Relaxed structures: TlRbLi2Te2

Superlattices of TlRbLi2Te2 and TlRbLi2Se2 were built with (100) interfaces. Each has n planes of Te and then n of Se, and n was varied. Indices refer to the conventional cell of the ordered crystal (P4mm). Each stands free: its atoms and lattice relaxed, so the two kinds of layer share one in-plane lattice. The two pure crystals are given unstrained, in the same structure.

TlRbLi2TeSe (Pm), 4 + 4 superlattice, relaxed in PBEsol (VASP):
{"group": "Pm", "cell": {"a": 7.655, "b": 4.614, "c": 18.504, "beta": 90.42}, "sites": [["Li", "1a", 0.3206, 0, 0.1285], ["Li", "1a", 0.3312, 0, 0.8811], ["Li", "1a", 0.3372, 0, 0.3693], ["Li", "1a", 0.3501, 0, 0.6213], ["Li", "1b", 0.3199, 0.5, 0.0121], ["Li", "1b", 0.331, 0.5, 0.2486], ["Li", "1b", 0.3355, 0.5, 0.751], ["Li", "1b", 0.3451, 0.5, 0.4872], ["Rb", "1b", 0.6732, 0.5, 0.8934], ["Rb", "1b", 0.687, 0.5, 0.1272], ["Rb", "1b", 0.6978, 0.5, 0.6252], ["Rb", "1b", 0.7107, 0.5, 0.3588], ["Se", "1a", 0.4711, 0, 0.0073], ["Se", "1a", 0.4865, 0, 0.2463], ["Se", "1b", 0.1372, 0.5, 0.1295], ["Se", "1b", 0.158, 0.5, 0.3699], ["Te", "1a", 0.5322, 0, 0.7556], ["Te", "1a", 0.5465, 0, 0.4925], ["Te", "1b", 0.1267, 0.5, 0.8773], ["Te", "1b", 0.1503, 0.5, 0.6186], ["Tl", "1a", 0.0177, 0, 0.7493], ["Tl", "1a", 0.0312, 0, 0.4909], ["Tl", "1a", 0.0392, 0, 0.0079], ["Tl", "1a", 0.0511, 0, 0.2511]]}
